Relaxed structures from a DFT study of interstitial F in BN (P63/mmc)

They can include metastable forms and reference structures, such as a clean host or a free molecule. Learned potentials proposed many of the starting structures, and made any amorphous part.

A periodic cell (B48FN48, charge -1), relaxed in r2SCAN+rVV10 with forces of up to 0.11 eV/Å left:
97
Lattice="3.7508 -6.4965 6.5286 -7.5016 0 6.5286 -5.001 -8.662 0" pbc="T T T"
B -1.235 -0.715 1.604
B -2.498 -7.214 1.683
N -2.489 -5.767 1.681
B -3.74 -5.043 1.72
B -1.24 -5.033 1.675
N -3.744 -3.604 1.741
B -3.743 -9.389 1.831
N -3.74 -7.935 1.777
B -5.002 -7.211 1.837
N -4.989 -5.761 1.75
N -1.238 -3.597 1.772
B -2.495 -2.867 1.832
B 0.021 -2.868 1.824
N -6.24 -7.903 1.954
N 0.039 -1.452 1.965
N -2.514 -1.449 1.952
N 0.018 -7.211 4.725
N 1.266 -5.049 4.737
B -1.229 -7.931 4.842
B 0.016 -5.769 4.781
B -6.247 -3.594 4.833
B -3.737 -12.272 4.856
N -4.986 -11.547 4.941
N -2.488 -11.543 4.872
B -7.492 -10.097 4.949
B -4.99 -10.1 4.945
B -2.486 -10.098 4.905
N -8.747 -9.374 4.939
N -3.735 -9.376 4.95
N -1.234 -9.375 4.863
B -8.744 -7.931 4.928
B -3.736 -7.932 4.945
N -2.482 -7.21 4.916
B -7.493 -5.764 4.909
B -4.991 -5.765 4.937
B -2.486 -5.767 4.919
N -6.242 -5.04 4.904
N -3.739 -5.043 4.937
N -1.234 -5.048 4.895
B -3.741 -3.598 4.928
B -1.237 -3.604 4.934
N -4.993 -2.876 4.876
B -4.999 -1.431 4.852
N -6.24 -9.377 4.98
B -6.241 -7.934 4.953
N -7.493 -7.208 4.956
N -4.988 -7.209 4.959
N -2.489 -2.881 4.96
F 2.524 -7.219 6.675
N -6.243 -7.931 8.039
N -3.737 -7.933 8.043
B -4.989 -7.209 8.046
N -4.988 -5.764 8.048
N -6.236 -12.265 8.147
B -7.485 -11.543 8.122
N -7.487 -10.098 8.11
N -4.988 -10.097 8.089
N -2.489 -10.097 8.147
B -6.238 -9.374 8.07
B -3.736 -9.375 8.087
N -8.742 -7.932 8.142
B -7.494 -7.206 8.091
B -2.485 -7.212 8.116
N -7.491 -5.763 8.124
N -2.484 -5.767 8.111
B -6.238 -5.041 8.126
B -3.735 -5.045 8.088
N -3.734 -3.602 8.124
B -4.985 -11.541 8.159
B -2.487 -11.54 8.227
B -8.74 -9.377 8.161
B -1.238 -9.375 8.21
N -1.244 -7.933 8.215
B -1.226 -5.051 8.177
N -6.233 -3.606 8.228
B -4.986 -2.88 8.202
N -3.74 -12.256 8.25
N -9.98 -10.101 8.251
B 0.018 -7.222 8.337
N 0.016 -5.768 8.284
B -3.724 -13.706 8.353
N -4.99 -7.207 10.862
B -6.227 -7.923 11.116
B -3.753 -7.922 11.119
B -4.99 -5.781 11.127
N -6.238 -9.37 11.235
N -3.741 -9.37 11.238
B -7.494 -14.429 11.303
N -8.744 -13.709 11.25
B -7.484 -10.093 11.346
B -4.99 -10.093 11.281
N -2.495 -7.209 11.258
N -6.245 -13.706 11.411
B -8.742 -12.269 11.354
B -6.241 -12.261 11.4
N -7.491 -11.54 11.386
N -4.991 -11.536 11.393

A periodic cell (B48FN48, charge +1), relaxed in r2SCAN+rVV10 with forces of up to 0.12 eV/Å left:
97
Lattice="3.7508 -6.4965 6.5286 -7.5016 0 6.5286 -5.001 -8.662 0" pbc="T T T"
B -1.237 -0.722 1.599
B -2.497 -7.214 1.695
N -2.489 -5.764 1.702
B -3.74 -5.044 1.745
B -1.238 -5.038 1.691
B -3.735 -9.381 1.827
N -3.737 -7.933 1.783
B -4.992 -7.211 1.829
N -4.988 -5.764 1.761
N -3.742 -3.603 1.777
N -1.238 -3.595 1.797
B 0.027 -2.872 1.829
N -6.238 -7.91 1.906
B -2.497 -2.875 1.866
N 0.038 -1.448 1.939
N -2.514 -1.446 1.97
N 0.018 -7.21 4.705
N 1.267 -5.047 4.726
B -3.737 -12.269 4.848
N -1.233 -9.372 4.841
B -1.231 -7.928 4.824
B 0.015 -5.767 4.77
B -6.243 -3.595 4.842
N -4.984 -11.545 4.936
N -2.487 -11.54 4.858
B -4.989 -10.1 4.937
B -2.485 -10.095 4.887
N -8.747 -9.374 4.945
N -3.735 -9.374 4.931
B -8.745 -7.932 4.927
B -6.241 -7.933 4.948
B -3.735 -7.93 4.937
N -7.493 -7.208 4.949
N -2.481 -7.209 4.909
B -7.492 -5.764 4.907
B -4.988 -5.763 4.944
B -2.486 -5.766 4.924
N -6.241 -5.04 4.909
N -3.737 -5.042 4.949
N -1.232 -5.047 4.896
B -3.74 -3.598 4.947
B -1.236 -3.602 4.941
N -4.992 -2.877 4.895
B -4.996 -1.433 4.866
B -7.495 -10.098 4.956
N -6.24 -9.377 4.965
N -4.988 -7.208 4.954
N -2.487 -2.88 4.974
F 2.448 -7.305 6.667
N -6.242 -7.928 8.05
B -4.987 -7.205 8.046
N -4.988 -5.763 8.043
N -6.233 -12.263 8.133
B -7.484 -11.541 8.11
N -7.487 -10.097 8.103
N -4.988 -10.094 8.086
B -6.239 -9.372 8.07
B -3.736 -9.373 8.094
N -3.736 -7.932 8.052
B -7.492 -7.205 8.1
B -2.487 -7.209 8.123
N -7.492 -5.761 8.13
N -2.483 -5.766 8.105
B -6.236 -5.041 8.124
B -3.735 -5.044 8.077
N -3.735 -3.6 8.111
N -3.738 -12.256 8.249
B -4.985 -11.538 8.153
B -2.486 -11.539 8.235
N -2.485 -10.096 8.163
B -8.736 -9.375 8.162
B -1.236 -9.374 8.236
N -8.742 -7.93 8.155
N -1.243 -7.931 8.234
B -1.23 -5.046 8.171
N -6.233 -3.606 8.228
B -4.986 -2.882 8.194
B -3.727 -13.701 8.34
N -9.982 -10.099 8.25
N 0.016 -5.767 8.288
B 0.009 -7.216 8.356
N -4.986 -7.206 10.891
B -6.232 -7.926 11.111
B -3.742 -7.926 11.126
B -4.989 -5.77 11.121
N -8.742 -13.707 11.242
N -6.238 -9.371 11.214
N -3.74 -9.371 11.232
B -7.492 -14.428 11.3
B -8.741 -12.265 11.342
B -7.485 -10.093 11.325
B -4.99 -10.094 11.27
N -2.493 -7.209 11.263
N -6.245 -13.705 11.408
B -6.242 -12.261 11.391
N -7.49 -11.538 11.373
N -4.991 -11.536 11.386

A periodic cell (B48FN48, charge +1, net moment 2 μB), relaxed in r2SCAN+rVV10 with forces of up to 0.15 eV/Å left:
97
Lattice="3.7508 -6.4965 6.5286 -7.5016 0 6.5286 -5.001 -8.662 0" pbc="T T T"
B -1.24 -0.718 1.61
B -2.491 -7.211 1.692
N -2.489 -5.766 1.699
B -3.74 -5.042 1.746
B -1.239 -5.039 1.688
B -3.731 -9.386 1.831
N -3.741 -7.935 1.79
B -4.998 -7.204 1.838
N -4.987 -5.762 1.764
N -3.741 -3.602 1.778
N -1.236 -3.598 1.793
B 0.024 -2.883 1.826
N -6.241 -7.905 1.923
B -2.496 -2.875 1.863
N 0.04 -1.451 1.947
N -2.51 -1.445 1.965
N 0.015 -7.21 4.706
N 1.266 -5.047 4.726
B -3.736 -12.268 4.848
N -1.235 -9.373 4.845
B -1.233 -7.93 4.829
B 0.014 -5.767 4.772
B -6.242 -3.596 4.84
N -4.985 -11.546 4.932
N -2.487 -11.541 4.86
B -7.491 -10.098 4.941
B -4.988 -10.1 4.94
B -2.485 -10.097 4.893
N -8.747 -9.374 4.928
N -3.736 -9.375 4.94
B -8.746 -7.93 4.915
B -6.24 -7.932 4.948
B -3.736 -7.931 4.947
N -7.494 -7.208 4.942
N -2.483 -7.21 4.915
B -7.493 -5.763 4.903
B -4.991 -5.764 4.949
B -2.485 -5.766 4.928
N -6.242 -5.04 4.91
N -1.232 -5.047 4.897
B -3.74 -3.599 4.942
B -1.236 -3.603 4.937
N -4.992 -2.876 4.888
B -4.996 -1.434 4.853
N -6.239 -9.376 4.958
N -4.988 -7.208 4.963
N -3.737 -5.044 4.954
N -2.488 -2.881 4.964
F 2.518 -7.262 6.671
N -6.243 -7.929 8.046
N -6.235 -12.263 8.135
B -7.486 -11.54 8.111
N -7.488 -10.097 8.1
N -4.989 -10.094 8.086
B -6.239 -9.372 8.068
B -3.736 -9.373 8.098
N -8.743 -7.932 8.146
N -3.736 -7.932 8.06
B -7.492 -7.207 8.094
B -4.987 -7.209 8.05
B -2.486 -7.21 8.131
N -7.492 -5.762 8.128
N -4.988 -5.766 8.052
N -2.485 -5.766 8.113
B -6.235 -5.047 8.126
B -3.737 -5.046 8.085
N -3.737 -3.6 8.116
N -3.74 -12.255 8.245
B -4.988 -11.536 8.152
B -2.485 -11.539 8.237
N -9.982 -10.1 8.248
N -2.486 -10.097 8.167
B -8.737 -9.377 8.157
B -1.238 -9.374 8.242
N -1.241 -7.931 8.241
B -1.233 -5.048 8.174
N -6.235 -3.607 8.226
B -4.985 -2.88 8.195
B -3.735 -13.698 8.342
N 0.014 -5.764 8.288
B 0.009 -7.215 8.357
N -4.99 -7.208 10.895
B -6.237 -7.93 11.108
B -3.744 -7.928 11.124
B -4.99 -5.77 11.123
N -8.744 -13.707 11.238
N -6.239 -9.372 11.216
N -3.74 -9.372 11.234
B -7.492 -14.427 11.292
B -8.742 -12.264 11.34
B -7.487 -10.093 11.326
B -4.992 -10.095 11.269
N -2.494 -7.21 11.254
N -6.246 -13.706 11.399
B -6.242 -12.261 11.384
N -7.491 -11.539 11.37
N -4.992 -11.536 11.38

A periodic cell (B48FN48, charge +3), relaxed in r2SCAN+rVV10 with forces of up to 0.11 eV/Å left:
97
Lattice="3.7508 -6.4965 6.5286 -7.5016 0 6.5286 -5.001 -8.662 0" pbc="T T T"
B -1.262 -0.724 1.549
B -3.76 -9.386 1.585
N -6.264 -7.942 1.552
N -3.759 -7.943 1.581
B -5.011 -7.217 1.564
B -2.507 -7.222 1.594
N -5.013 -5.773 1.554
N -2.509 -5.777 1.559
B -3.763 -5.054 1.557
B -1.257 -5.057 1.579
N -3.764 -3.61 1.581
N -1.261 -3.612 1.551
B -2.513 -2.889 1.56
B -0.008 -2.891 1.569
N -2.515 -1.446 1.567
N -0.011 -1.446 1.553
N -5.041 -7.201 4.46
B -6.274 -7.935 4.616
N -2.486 -7.217 4.601
B -5.022 -5.76 4.612
B -4.999 -10.114 4.711
N -6.255 -9.381 4.697
N -3.756 -9.404 4.689
B -1.253 -7.941 4.741
N -7.519 -7.217 4.735
B -2.498 -5.783 4.655
N -3.758 -5.056 4.67
N -1.256 -5.055 4.737
N -6.265 -5.047 4.748
B -3.761 -12.276 4.844
N -5.008 -11.555 4.773
B -7.504 -10.108 4.8
B -2.511 -10.113 4.783
N -1.258 -9.389 4.816
N -0.003 -7.221 4.826
B -7.515 -5.773 4.799
B -0.008 -5.778 4.821
B -3.758 -3.614 4.794
B -1.253 -3.614 4.773
N -2.504 -2.891 4.799
N -2.507 -11.558 4.855
N -8.753 -9.386 4.871
B -8.762 -7.942 4.857
B -3.779 -7.918 4.906
N 1.242 -5.058 4.895
B -6.261 -3.607 4.884
N -5.005 -2.893 4.883
B -5.003 -1.448 4.928
F -3.982 -7.724 6.36
B -3.765 -13.717 8.116
N -3.761 -12.273 8.147
N -10.008 -10.11 8.136
N -6.258 -12.277 8.202
B -7.508 -11.555 8.205
B -5.008 -11.553 8.212
B -2.511 -11.55 8.151
N -7.505 -10.11 8.205
B -8.755 -9.389 8.166
B -1.257 -9.387 8.222
N -8.753 -7.945 8.158
B -7.505 -7.221 8.224
B -0.013 -7.22 8.175
N -7.508 -5.779 8.179
N -0.013 -5.778 8.167
B -6.259 -5.059 8.228
B -1.262 -5.06 8.231
N -6.259 -3.615 8.153
N -3.757 -3.616 8.215
B -5.007 -2.894 8.166
N -5.005 -10.109 8.326
N -2.509 -10.107 8.267
B -6.26 -9.39 8.298
N -1.261 -7.943 8.294
B -3.757 -5.057 8.315
B -3.754 -9.393 8.416
N -6.256 -7.944 8.351
B -2.505 -7.222 8.434
N -5.009 -5.779 8.368
N -2.509 -5.782 8.354
B -5.008 -7.223 8.454
N -3.751 -7.951 8.63
N -5.008 -11.552 11.445
B -7.513 -10.105 11.437
B -7.506 -14.444 11.509
N -8.757 -13.721 11.511
N -6.258 -13.719 11.472
B -8.758 -12.278 11.461
B -6.259 -12.277 11.468
N -7.509 -11.553 11.472
B -5.006 -10.104 11.486
N -6.26 -9.388 11.475
N -3.756 -9.388 11.51
B -6.259 -7.945 11.455
B -3.756 -7.947 11.521
N -5.009 -7.223 11.511
N -2.502 -7.224 11.518
B -5.006 -5.783 11.489

A periodic cell (B48FN48, net moment 1 μB), relaxed in r2SCAN+rVV10 with forces of up to 0.13 eV/Å left:
97
Lattice="3.7508 -6.4965 6.5286 -7.5016 0 6.5286 -5.001 -8.662 0" pbc="T T T"
B -1.235 -0.715 1.605
B -2.497 -7.213 1.687
N -2.489 -5.764 1.687
B -3.741 -5.043 1.729
B -1.238 -5.039 1.677
B -3.738 -9.384 1.825
N -3.739 -7.933 1.78
B -4.996 -7.209 1.838
N -4.989 -5.763 1.758
N -3.742 -3.604 1.752
N -1.238 -3.597 1.774
B -2.497 -2.873 1.834
B 0.026 -2.872 1.818
N -6.239 -7.906 1.943
N 0.039 -1.451 1.947
N -2.513 -1.448 1.944
N 0.017 -7.211 4.717
N 1.266 -5.048 4.732
B -1.231 -7.93 4.834
B 0.015 -5.768 4.776
B -6.244 -3.595 4.839
B -3.737 -12.27 4.852
N -4.985 -11.546 4.937
N -2.487 -11.543 4.865
B -7.493 -10.098 4.948
B -4.989 -10.1 4.939
B -2.487 -10.098 4.897
N -8.747 -9.376 4.938
N -3.736 -9.376 4.942
N -1.235 -9.374 4.854
B -8.745 -7.933 4.924
B -6.241 -7.932 4.947
B -3.736 -7.932 4.942
N -2.483 -7.21 4.914
B -7.493 -5.764 4.909
B -4.99 -5.764 4.941
B -2.486 -5.767 4.92
N -6.241 -5.04 4.909
N -3.737 -5.044 4.941
N -1.233 -5.047 4.894
B -3.741 -3.6 4.935
B -1.237 -3.602 4.934
N -4.992 -2.877 4.885
B -4.997 -1.432 4.856
N -6.24 -9.376 4.964
N -7.494 -7.208 4.951
N -4.988 -7.209 4.958
N -2.489 -2.881 4.962
F 2.503 -7.232 6.667
N -6.235 -12.264 8.145
B -7.485 -11.541 8.119
N -7.488 -10.098 8.108
N -4.989 -10.096 8.092
B -6.24 -9.374 8.075
B -3.737 -9.374 8.094
N -8.743 -7.931 8.147
N -6.243 -7.93 8.05
N -3.737 -7.932 8.053
B -7.493 -7.206 8.097
B -4.988 -7.207 8.052
B -2.487 -7.212 8.122
N -7.491 -5.763 8.126
N -4.987 -5.764 8.053
N -2.483 -5.768 8.111
B -6.236 -5.042 8.127
B -3.734 -5.045 8.088
N -3.735 -3.602 8.121
B -4.985 -11.539 8.161
B -2.488 -11.54 8.235
N -9.983 -10.099 8.247
N -2.487 -10.097 8.156
B -8.738 -9.376 8.161
B -1.237 -9.376 8.219
N -1.242 -7.933 8.221
B -1.23 -5.048 8.176
N -6.232 -3.606 8.226
B -4.986 -2.881 8.198
N -3.74 -12.257 8.254
B 0.013 -7.22 8.337
N 0.016 -5.768 8.286
B -3.727 -13.702 8.352
N -4.989 -7.208 10.888
B -6.233 -7.928 11.12
B -3.745 -7.927 11.127
B -4.989 -5.772 11.129
N -8.743 -13.708 11.244
N -6.238 -9.372 11.229
N -3.74 -9.37 11.241
B -7.494 -14.428 11.298
B -8.741 -12.267 11.347
B -7.486 -10.093 11.338
B -4.99 -10.094 11.28
N -2.494 -7.21 11.257
N -6.245 -13.706 11.406
B -6.242 -12.261 11.395
N -7.491 -11.539 11.38
N -4.992 -11.536 11.392

A periodic cell (B48FN48, charge +2, net moment 1 μB), relaxed in r2SCAN+rVV10 with forces of up to 0.19 eV/Å left:
97
Lattice="3.7508 -6.4965 6.5286 -7.5016 0 6.5286 -5.001 -8.662 0" pbc="T T T"
B -1.242 -0.72 1.61
B -2.491 -7.211 1.696
N -2.489 -5.766 1.705
B -1.238 -5.039 1.692
B -3.73 -9.385 1.83
N -3.741 -7.935 1.792
B -4.996 -7.204 1.839
N -4.988 -5.762 1.769
B -3.74 -5.042 1.753
N -3.741 -3.602 1.787
N -1.236 -3.598 1.801
B 0.025 -2.883 1.829
N -6.241 -7.907 1.917
B -2.496 -2.876 1.872
N 0.039 -1.45 1.941
N -2.51 -1.445 1.972
N 0.015 -7.21 4.702
N 1.266 -5.046 4.723
B -3.737 -12.267 4.845
N -1.235 -9.373 4.839
B -1.233 -7.93 4.825
B 0.013 -5.767 4.77
B -6.241 -3.596 4.842
N -4.985 -11.545 4.931
N -2.487 -11.541 4.855
B -7.492 -10.098 4.943
B -4.988 -10.1 4.935
B -2.486 -10.097 4.888
N -8.747 -9.374 4.931
N -6.239 -9.376 4.95
N -3.735 -9.375 4.935
B -8.747 -7.931 4.916
B -6.24 -7.932 4.944
B -3.736 -7.931 4.944
N -7.494 -7.208 4.941
N -2.483 -7.21 4.915
B -7.493 -5.763 4.904
B -2.485 -5.766 4.93
N -6.242 -5.04 4.912
N -1.232 -5.047 4.899
B -3.741 -3.599 4.948
B -1.236 -3.603 4.939
N -4.992 -2.876 4.893
B -4.995 -1.434 4.856
N -4.988 -7.208 4.962
B -4.99 -5.764 4.951
N -3.737 -5.044 4.957
N -2.488 -2.881 4.968
F 2.497 -7.275 6.671
N -6.242 -7.929 8.046
B -4.986 -7.207 8.046
N -4.988 -5.766 8.047
N -6.235 -12.263 8.131
B -7.486 -11.539 8.106
N -7.488 -10.097 8.096
N -4.988 -10.094 8.082
B -6.239 -9.372 8.065
B -3.736 -9.372 8.097
N -8.743 -7.932 8.147
N -3.735 -7.932 8.059
B -7.492 -7.206 8.095
B -2.485 -7.209 8.132
N -7.492 -5.762 8.128
N -2.484 -5.766 8.111
B -6.234 -5.046 8.124
B -3.736 -5.046 8.08
N -3.736 -3.601 8.111
N -3.74 -12.255 8.248
B -4.987 -11.536 8.15
B -2.485 -11.539 8.24
N -9.982 -10.1 8.247
N -2.485 -10.097 8.169
B -8.737 -9.377 8.156
B -1.237 -9.374 8.247
N -1.241 -7.931 8.246
B -1.233 -5.047 8.174
N -6.235 -3.607 8.228
B -4.985 -2.881 8.193
B -3.735 -13.697 8.345
N 0.014 -5.765 8.293
B 0.008 -7.215 8.364
N -4.989 -7.208 10.905
B -6.238 -7.93 11.108
B -3.742 -7.929 11.124
B -4.99 -5.767 11.121
N -8.743 -13.706 11.233
N -6.239 -9.372 11.211
N -3.739 -9.372 11.233
B -7.492 -14.427 11.289
B -8.741 -12.263 11.336
B -7.487 -10.093 11.321
B -4.991 -10.095 11.267
N -2.493 -7.21 11.252
N -6.246 -13.705 11.399
B -6.241 -12.261 11.383
N -7.49 -11.538 11.366
N -4.992 -11.536 11.38

A periodic cell (B48FN48, charge +2, net moment 3 μB), relaxed in r2SCAN+rVV10 with forces of up to 0.24 eV/Å left:
97
Lattice="3.7508 -6.4965 6.5286 -7.5016 0 6.5286 -5.001 -8.662 0" pbc="T T T"
B -1.237 -0.712 1.624
B -2.488 -7.21 1.693
N -2.489 -5.765 1.7
B -1.237 -5.04 1.69
B -3.723 -9.383 1.836
N -3.739 -7.934 1.797
N -4.987 -5.762 1.782
B -3.739 -5.045 1.754
N -3.741 -3.603 1.787
N -1.237 -3.598 1.801
B 0.025 -2.886 1.833
N -6.24 -7.907 1.94
B -4.996 -7.203 1.856
B -2.494 -2.881 1.869
N -2.512 -1.446 1.965
N 0.042 -1.45 1.952
N 0.014 -7.21 4.707
N 1.265 -5.046 4.729
B -3.737 -12.267 4.849
N -1.236 -9.374 4.845
B -1.234 -7.931 4.831
B 0.014 -5.768 4.776
B -6.245 -3.596 4.839
B -4.996 -1.432 4.845
N -4.985 -11.545 4.933
N -2.488 -11.541 4.856
B -7.489 -10.097 4.94
B -4.987 -10.1 4.942
B -2.485 -10.097 4.893
N -8.746 -9.373 4.913
N -3.735 -9.375 4.941
B -8.744 -7.931 4.9
B -6.24 -7.933 4.945
N -7.494 -7.207 4.932
N -2.483 -7.21 4.92
B -7.494 -5.764 4.896
B -2.484 -5.767 4.934
N -6.241 -5.04 4.908
N -1.233 -5.047 4.903
B -3.736 -3.6 4.944
B -1.234 -3.604 4.939
N -4.992 -2.877 4.886
N -6.239 -9.375 4.957
B -3.734 -7.932 4.95
N -4.988 -7.208 4.962
B -4.987 -5.765 4.951
N -3.736 -5.043 4.959
N -2.487 -2.88 4.962
F 2.511 -7.268 6.683
N -6.242 -7.929 8.036
B -4.989 -7.208 8.046
N -6.236 -12.264 8.13
B -7.487 -11.539 8.103
N -7.488 -10.097 8.088
N -4.988 -10.095 8.08
B -6.239 -9.373 8.057
B -3.738 -9.374 8.099
N -8.743 -7.931 8.141
N -3.738 -7.933 8.062
B -7.491 -7.207 8.088
B -2.491 -7.212 8.133
N -7.492 -5.762 8.125
N -4.989 -5.764 8.054
N -2.485 -5.767 8.111
B -6.237 -5.046 8.127
B -3.738 -5.045 8.083
N -3.736 -3.601 8.11
B -4.988 -11.537 8.15
B -2.488 -11.538 8.249
N -9.98 -10.099 8.245
N -2.487 -10.097 8.175
B -8.735 -9.376 8.151
B -1.242 -9.374 8.248
N -1.244 -7.932 8.245
B -1.236 -5.044 8.171
N -6.234 -3.605 8.23
B -4.982 -2.879 8.194
N -3.74 -12.256 8.253
N 0.015 -5.768 8.293
B -3.73 -13.697 8.354
B 0.003 -7.216 8.359
N -4.99 -7.208 10.913
B -6.241 -7.93 11.11
B -3.743 -7.93 11.125
B -4.992 -5.764 11.126
N -8.744 -13.707 11.232
N -6.24 -9.372 11.209
N -3.741 -9.372 11.233
N -2.494 -7.21 11.249
B -7.495 -14.427 11.28
B -8.744 -12.263 11.333
B -7.49 -10.094 11.32
B -4.992 -10.095 11.262
N -6.245 -13.705 11.378
B -6.244 -12.26 11.369
N -7.492 -11.539 11.358
N -4.992 -11.536 11.369

A periodic cell (B48FN48, charge -1), relaxed in r2SCAN+rVV10 with forces of up to 0.29 eV/Å left:
97
Lattice="3.7508 -6.4965 6.5286 -7.5016 0 6.5286 -5.001 -8.662 0" pbc="T T T"
N -6.234 -7.954 1.49
N -2.479 -1.452 1.466
B -1.23 -0.734 1.524
B -4.986 -7.233 1.604
N -4.976 -5.788 1.616
B -3.725 -5.065 1.641
N -3.723 -3.618 1.598
N -1.223 -3.618 1.641
B -2.474 -2.893 1.577
B 0.027 -2.896 1.64
N 0.023 -1.452 1.625
B -3.725 -9.395 1.661
N -3.733 -7.952 1.679
B -2.476 -7.233 1.675
N -2.475 -5.785 1.681
B -1.223 -5.065 1.671
B -3.774 -12.29 4.797
N -5.024 -11.567 4.814
N -2.523 -11.569 4.842
B -2.523 -10.126 4.847
N -1.271 -9.404 4.837
B -1.265 -7.961 4.8
B -8.769 -7.948 4.849
N -2.515 -7.24 4.827
N -0.014 -7.242 4.762
B -2.518 -5.796 4.819
B -0.018 -5.795 4.766
N -1.269 -5.074 4.765
N 1.233 -5.071 4.755
B -1.274 -3.629 4.817
B -5.031 -10.12 4.88
N -3.771 -9.403 4.87
B -3.77 -7.958 4.89
N -3.765 -5.074 4.876
B -3.769 -3.63 4.903
N -5.019 -2.913 4.946
N -2.518 -2.912 4.891
B -7.537 -10.125 5.001
N -6.273 -9.403 4.967
N -5.01 -7.236 4.979
B -5.015 -5.794 4.96
N -6.261 -5.07 5.005
B -6.266 -3.632 4.952
B -5.004 -1.462 5.023
N -8.769 -9.433 5.138
B -6.276 -7.947 5.072
B -7.511 -5.805 5.106
N -10.051 -7.224 5.22
N -7.489 -7.223 5.232
N 0.03 -5.789 7.568
B -1.203 -5.076 7.849
B -3.741 -13.741 7.863
B 0.026 -7.214 7.853
N -6.217 -12.291 7.975
N -3.728 -12.292 7.985
B -4.971 -11.565 8.021
N -1.219 -7.952 7.982
B -2.465 -7.229 8.03
N -2.464 -5.787 7.987
B -7.461 -11.567 8.092
B -2.48 -11.571 8.091
N -4.968 -10.12 8.125
N -2.474 -10.123 8.12
B -3.719 -9.395 8.127
B -1.222 -9.394 8.088
N -3.717 -7.95 8.131
B -3.71 -5.064 8.094
N -3.717 -3.618 8.122
N -9.974 -10.116 8.199
N -7.468 -10.122 8.172
B -8.719 -9.395 8.194
B -6.219 -9.397 8.166
N -8.726 -7.953 8.228
N -6.219 -7.953 8.203
B -7.475 -7.232 8.198
B -4.969 -7.23 8.168
N -7.47 -5.785 8.208
N -4.964 -5.785 8.166
B -6.219 -5.064 8.187
N -6.222 -3.619 8.179
B -4.969 -2.897 8.169
F -5.009 -14.351 9.906
B -6.265 -7.965 11.339
B -8.773 -12.29 11.442
B -7.521 -10.128 11.411
N -6.268 -9.409 11.393
N -3.767 -9.404 11.448
B -3.759 -7.956 11.431
N -5.017 -7.239 11.365
B -5.019 -5.792 11.36
N -8.779 -13.732 11.459
N -7.527 -11.565 11.494
B -5.016 -10.136 11.46
N -2.516 -7.235 11.504
B -7.515 -14.442 11.578
B -6.279 -12.303 11.613
N -5.019 -11.573 11.56
